Relaxed structures: ScGaAlN3

In ScGaAlN3, every Ga atom was replaced by B, Y or In. Each began in the structure of ScGaAlN3, and the atoms and the lattice relaxed within its symmetry.

ScInAlN3 (P3m1), held on the lattice of ScGaAlN3, relaxed in PBEsol (VASP):
{"group": "P3m1", "cell": {"a": 3.023, "c": 7.32}, "sites": [["Al", "1b", "1/3", "2/3", 0.1711], ["In", "1c", "2/3", "1/3", 0.8386], ["N", "1a", 0, 0, 0.0282], ["N", "1b", "1/3", "2/3", 0.6557], ["N", "1c", "2/3", "1/3", 0.3178], ["Sc", "1a", 0, 0, 0.4886]]}
